Cubic Ta4Pt4AlIn3 from first principles

Ta4Pt4AlIn3 was built from TaPtAl (F-43m) by replacing 75% of the Al by In in an ordered pattern.

Method
Structure relaxed by HSE06 in our DFT code. Relaxed separately: r2SCAN (our DFT code) and r2SCAN+SOC (our DFT code).

Computing times, on virtual CPUs of a shared AMD EPYC server
Method | k-points | One run
HSE06 (our DFT code) | 4×4×4 | 51 s on 4 CPUs
HSE06 (VASP) | 3×3×3 | not given
r2SCAN (our DFT code) | 5×5×5 | 40 s on 1 CPU
r2SCAN+SOC (our DFT code) | 5×5×5 | 58 s on 2 CPUs
TASK (VASP) | 5×5×5 | not given
DD-r2SCANH (VASP) | 3×3×3 | not given
One run is the wall time to compute the 12-atom cell from scratch, at fixed geometry with those k-points, plus any analysis of its bands, orbitals and charges, which differs between methods. One run of DD-r2SCANH (VASP) leaves out the run for its permittivity. Semilocal runs correct the energies, forces and stresses of HSE06 (our DFT code) and HSE06 (VASP) for a coarse k-mesh, and a single run's time leaves them out.

Properties
Band gap (eV): HSE06 gives 1.46, r2SCAN gives 1.12, r2SCAN+SOC gives 1.07
Formation energy (eV/atom): HSE06 gives −0.621, r2SCAN gives −0.572, r2SCAN+SOC gives −0.584
Volume per atom (Å³): HSE06 gives 19.52, r2SCAN gives 19.63, r2SCAN+SOC gives 19.59
Bulk modulus (GPa): HSE06 gives 182, r2SCAN gives 179
Harmonic-mean electron mass (m_e): HSE06 gives 0.773, r2SCAN gives 0.241, r2SCAN+SOC gives 0.289
Harmonic-mean hole mass (m_e): r2SCAN gives 0.25

In HSE06 the gap is direct in this ordered cell; the valence edge is mainly In p and Pt p; the conduction edge is mainly Pt d and Ta d.

Stability
At 0 K, PBEsol in our DFT code finds no imaginary vibration at the zone centre.

Structure
data_Ta4Pt4AlIn3
_symmetry_space_group_name_H-M 'P-43m'
_symmetry_Int_Tables_number 215
_cell_length_a 6.164
_cell_length_b 6.164
_cell_length_c 6.164
_cell_angle_alpha 90
_cell_angle_beta 90
_cell_angle_gamma 90
loop_
_atom_site_label
_atom_site_fract_x
_atom_site_fract_y
_atom_site_fract_z
In1 0 0.5 0.5
Al1 0 0 0
Ta1 0 0 0.5
Ta2 0.5 0.5 0.5
Pt1 0.2432 0.2432 0.2432